Relaxed structures: Ba2FeBiO6

In Ba2FeBiO6, every Ba atom was replaced by Ca or Pb. Each began in the structure of Ba2FeBiO6, and the atoms and the lattice relaxed within its symmetry.

Ba2FeBiO6 (Fm-3m), spin-polarized, not the ground state, relaxed in PBEsol (GPAW):
{"group": "Fm-3m", "cell": {"a": 8.265}, "sites": [["Ba", "8c", 0.25, 0.25, 0.25], ["Bi", "4a", 0, 0, 0], ["Fe", "4b", 0, 0, 0.5], ["O", "24e", 0, 0, 0.2708]]}

Ba2FeBiO6 (Fm-3m), spin-polarized, not the ground state, relaxed in AM05 (VASP):
{"group": "Fm-3m", "cell": {"a": 8.265}, "sites": [["Ba", "8c", 0.25, 0.25, 0.25], ["Bi", "4a", 0, 0, 0], ["Fe", "4b", 0, 0, 0.5], ["O", "24e", 0, 0, 0.2722]]}

Ba2FeBiO6 (Fm-3m), spin-polarized, not the ground state, relaxed in MS-B86bl (VASP):
{"group": "Fm-3m", "cell": {"a": 8.358}, "sites": [["Ba", "8c", 0.25, 0.25, 0.25], ["Bi", "4a", 0, 0, 0], ["Fe", "4b", 0, 0, 0.5], ["O", "24e", 0, 0, 0.2712]]}

Pb2FeBiO6 (Fm-3m), spin-polarized, unstable to distortion according to a learned potential, relaxed in AM05 (VASP) (doubtful):
{"group": "Fm-3m", "cell": {"a": 8.135}, "sites": [["Bi", "4a", 0, 0, 0], ["Fe", "4b", 0, 0, 0.5], ["O", "24e", 0, 0, 0.272], ["Pb", "8c", 0.25, 0.25, 0.25]]}

Pb2FeBiO6 (Fm-3m), spin-polarized, unstable to distortion according to a learned potential, relaxed in MS-B86bl (VASP) (doubtful):
{"group": "Fm-3m", "cell": {"a": 8.232}, "sites": [["Bi", "4a", 0, 0, 0], ["Fe", "4b", 0, 0, 0.5], ["O", "24e", 0, 0, 0.2718], ["Pb", "8c", 0.25, 0.25, 0.25]]}

Pb2FeBiO6 (Fm-3m), held on the lattice of Ba2FeBiO6, spin-polarized, relaxed in r2SCAN (VASP):
{"group": "Fm-3m", "cell": {"a": 8.294}, "sites": [["Bi", "4a", 0, 0, 0], ["Fe", "4b", 0, 0, 0.5], ["O", "24e", 0, 0, 0.2709], ["Pb", "8c", 0.25, 0.25, 0.25]]}

Pb2FeBiO6 (Fm-3m), held on the lattice of Ba2FeBiO6, spin-polarized, relaxed in PBEsol (GPAW):
{"group": "Fm-3m", "cell": {"a": 8.265}, "sites": [["Bi", "4a", 0, 0, 0], ["Fe", "4b", 0, 0, 0.5], ["O", "24e", 0, 0, 0.2719], ["Pb", "8c", 0.25, 0.25, 0.25]]}

Pb2FeBiO6 (Fm-3m), held on the lattice of Ba2FeBiO6, spin-polarized, relaxed in AM05 (VASP):
{"group": "Fm-3m", "cell": {"a": 8.264}, "sites": [["Bi", "4a", 0, 0, 0], ["Fe", "4b", 0, 0, 0.5], ["O", "24e", 0, 0, 0.273], ["Pb", "8c", 0.25, 0.25, 0.25]]}

Pb2FeBiO6 (Fm-3m), held on the lattice of Ba2FeBiO6, spin-polarized, relaxed in MS-B86bl (VASP):
{"group": "Fm-3m", "cell": {"a": 8.357}, "sites": [["Bi", "4a", 0, 0, 0], ["Fe", "4b", 0, 0, 0.5], ["O", "24e", 0, 0, 0.2724], ["Pb", "8c", 0.25, 0.25, 0.25]]}
